Computed properties of Ag2CuSiO4 (I-4)

Ag2CuSiO4 was built from Ag2ZnSiO4 (I-4) by replacing Zn by Cu.

How was it computed?
Structure relaxed by r2SCAN in the program VASP. Also run on that structure: LDA (Quantum ESPRESSO). Relaxed separately: PBEsol (VASP) and the machine-learned potential SevenNet-0.

Computing times, on virtual CPUs of a shared Intel Xeon server
Method | k-points | One run
r2SCAN (VASP) | 10×10×10 | not given
PBEsol (VASP) | 10×10×10 | not given
LDA (Quantum ESPRESSO) | 10×10×10 | 7.5 min on 8 CPUs
SCAN (VASP) | 10×10×10 | not given
HSE06 (VASP) | 6×6×6 | not given
SevenNet-0 | n/a | under 1 s on 1 CPU
One run is the wall time to compute the 8-atom cell from scratch, at fixed geometry with those k-points, plus any analysis of its bands, orbitals and charges, which differs between methods.

r2SCAN tends to overstate a metal's moments. r2SCAN often misses the gap of magnetic compounds like this one. Optical values are for the mean permittivity over polarisations, from direct transitions, broadened by 0.1 eV or more, and lack excitons, local fields and phonons. They have a k-mesh of their own (16×16×16), which can leave them a few per cent off. In tests on transparent crystals, the index at 589 nm was typically 11% too high in PBEsol and 6% too high in r2SCAN. Where d or f shells are partly filled, semilocal DFT can put their empty levels several eV too low, or make an insulator a metal, and the spectrum is then far off. In tests on known crystals, the index and extinction at 193 nm were typically 0.1 off, and at times 0.6. The density of states is a broadened average over interpolated bands, and can be 20% or more from the value at the Fermi level itself. Bulk Ag2CuSiO4 was computed with parallel spins. At its relaxed geometry under PBEsol, one antiparallel start ends about 30 meV per magnetic atom higher, and no other order was tried.

Where are the atoms?
The crystal is tetragonal (I-4). Its primitive cell in extended XYZ format, in Å:
8
Lattice="-2.4442 2.4442 4.3116 2.4442 -2.4442 4.3116 2.4442 2.4442 -4.3116" pbc="T T T"
O 1.344 -0.769 5.529
O 1.675 1.1 -1.218
O 1.1 3.213 1.218
O 0.769 1.344 3.094
Si 0 2.444 2.156
Cu 0 0 4.312
Ag 0 0 0
Ag 2.444 0 2.156

What does the calculation predict?
Property | r2SCAN | PBEsol | SevenNet-0 | LDA
Formation energy (eV/atom) | −1.299 | −1.146 | −1.161 | n/a
Spin moment per atom (μB) | 0.13 | 0.12 | n/a | 0.11
Volume per atom (Å³) | 12.88 | 12.67 | 13.30 | n/a
Reflectance at 589 nm (%) | 9.2 | 9.6 | n/a | n/a
Refractive index at 589 nm | 1.70 | 1.69 | n/a | n/a
Extinction coefficient at 193 nm | 0.56 | 0.82 | n/a | n/a
Density of states at E_F (states/eV per atom) | 0.58 | 0.67 | n/a | 0.72

It has no band gap in r2SCAN, and the states at the Fermi level are mainly Cu d and O p.

What is known of its stability?
At 0 K, SevenNet-0 finds almost no stiffness against one strain.